Relaxed structures: RbAuBr4

In RbAuBr4, every Au atom was replaced by Al, In or Tl. Each began in the structure of RbAuBr4, and the atoms and the lattice relaxed within its symmetry.

RbAlBr4 (P21/c), unstable to distortion according to a learned potential, relaxed in PBEsol (VASP):
{"group": "P2_1/c", "cell": {"a": 7.984, "b": 6.897, "c": 6.722, "beta": 96.77}, "sites": [["Al", "2a", 0, 0, 0], ["Br", "4e", 0.0777, 0.6735, 0.8292], ["Br", "4e", 0.2945, 0.0817, 0.008], ["Rb", "2d", 0.5, 0, 0.5]]}
